Relaxed structures: HfSnSSe3

One point defect at a time was put into HfSnSSe3: S vacancy; Sn-on-Se antisite (site 2 of 3); O interstitial. The perfect cell has 24 atoms. Its lattice was held, and the atoms relaxed.

A neutral S vacancy in HfSnSSe3 (P3m1), 24-atom cell, spin-polarized, relaxed in PBE+D3(BJ) (VASP):
{"group": "P3m1", "cell": {"a": 7.486, "c": 12.062}, "sites": [["Hf", "1b", "1/3", "2/3", 0.0093], ["Hf", "3d", 0.346, 0.173, 0.0058], ["S", "3d", 0.5014, 0.0029, 0.1225], ["Se", "1a", 0, 0, 0.6337], ["Se", "1c", "2/3", "1/3", 0.3646], ["Se", "1c", "2/3", "1/3", 0.8709], ["Se", "3d", 0.0019, 0.501, 0.6327], ["Se", "3d", 0.1646, 0.3292, 0.8797], ["Se", "3d", 0.1648, 0.3297, 0.3623], ["Sn", "1b", "1/3", "2/3", 0.4954], ["Sn", "3d", 0.3331, 0.1665, 0.4987]]}

A neutral Sn-on-Se antisite (site 2 of 3) in HfSnSSe3 (P3m1), 24-atom cell, spin-polarized, relaxed in PBE+D3(BJ) (VASP):
{"group": "P3m1", "cell": {"a": 7.486, "c": 12.062}, "sites": [["Hf", "1c", "2/3", "1/3", 0.0062], ["Hf", "3d", 0.1746, 0.3493, 0.0049], ["S", "1b", "1/3", "2/3", 0.1227], ["S", "3d", 0.323, 0.1615, 0.1128], ["Se", "1a", 0, 0, 0.3759], ["Se", "1b", "1/3", "2/3", 0.6439], ["Se", "3d", 0.0102, 0.5051, 0.3703], ["Se", "3d", 0.3364, 0.1682, 0.6498], ["Se", "3d", 0.5015, 0.003, 0.8706], ["Sn", "1a", 0, 0, 0.8044], ["Sn", "1c", "2/3", "1/3", 0.4908], ["Sn", "3d", 0.1668, 0.3336, 0.5103]]}

A neutral O interstitial in HfSnSSe3 (P3m1), 24-atom cell, relaxed in PBE+D3(BJ) (VASP):
25
Lattice="7.4855 0 0 -3.7428 6.4827 0 0 0 12.0622" pbc="T T T"
Hf 3.69 0.053 0.019
Hf -0.07 0.265 0.282
Hf 1.627 3.204 0.282
O -0.322 2.37 0.508
S 3.777 2.234 1.384
S -1.898 5.371 1.384
S 1.761 5.489 1.487
S 0.652 1.807 2.419
Se 1.913 1.079 4.183
Se 3.746 4.343 4.297
Se 5.496 1.097 4.377
Se -0.054 4.451 4.377
Sn -0.005 0.035 5.889
Sn 1.859 3.263 5.889
Sn 5.592 3.277 5.976
Sn 0.188 6.397 6.238
Se 0.009 2.179 7.543
Se 3.679 2.189 7.593
Se -1.908 5.477 7.593
Se 2.041 5.327 7.686
Se 5.509 1.073 10.459
Se -0.026 4.451 10.459
Se 1.764 1.165 10.608
Se 3.493 4.489 10.641
Hf 5.44 3.365 11.918
